Relaxed structures: Mg2Ni

A uniaxial stress strained Mg2Ni along [0001]. Positive strain is tensile. The atoms and the rest of the lattice relaxed, so that the only stress is the imposed one.

Mg2Ni (P6222), relaxed in LDA (VASP):
{"group": "P6_222", "cell": {"a": 5.077, "c": 12.904}, "sites": [["Mg", "6f", 0, 0.5, 0.5506], ["Mg", "6i", 0.1641, 0.3282, 0], ["Ni", "3b", 0, 0, "1/6"], ["Ni", "3d", 0, 0.5, "1/6"]]}

Mg2Ni (P6222), -1% uniaxial strain along [0001], relaxed in LDA (VASP):
{"group": "P6_222", "cell": {"a": 5.089, "c": 12.775}, "sites": [["Mg", "6f", 0, 0.5, 0.5503], ["Mg", "6i", 0.1643, 0.3286, 0], ["Ni", "3b", 0, 0, "1/6"], ["Ni", "3d", 0, 0.5, "1/6"]]}

Mg2Ni (P6222), -2% uniaxial strain along [0001], relaxed in LDA (VASP):
{"group": "P6_222", "cell": {"a": 5.101, "c": 12.646}, "sites": [["Mg", "6f", 0, 0.5, 0.55], ["Mg", "6i", 0.1645, 0.3289, 0], ["Ni", "3b", 0, 0, "1/6"], ["Ni", "3d", 0, 0.5, "1/6"]]}

Mg2Ni (P6222), -3% uniaxial strain along [0001], relaxed in LDA (VASP):
{"group": "P6_222", "cell": {"a": 5.114, "c": 12.517}, "sites": [["Mg", "6f", 0, 0.5, 0.5498], ["Mg", "6i", 0.1647, 0.3293, 0], ["Ni", "3b", 0, 0, "1/6"], ["Ni", "3d", 0, 0.5, "1/6"]]}

Mg2Ni (P6222), -3% uniaxial strain along [0001], other dimensions held, relaxed in LDA (VASP):
{"group": "P6_222", "cell": {"a": 5.077, "c": 12.517}, "sites": [["Mg", "6f", 0, 0.5, 0.5503], ["Mg", "6i", 0.1649, 0.3297, 0], ["Ni", "3b", 0, 0, "1/6"], ["Ni", "3d", 0, 0.5, "1/6"]]}
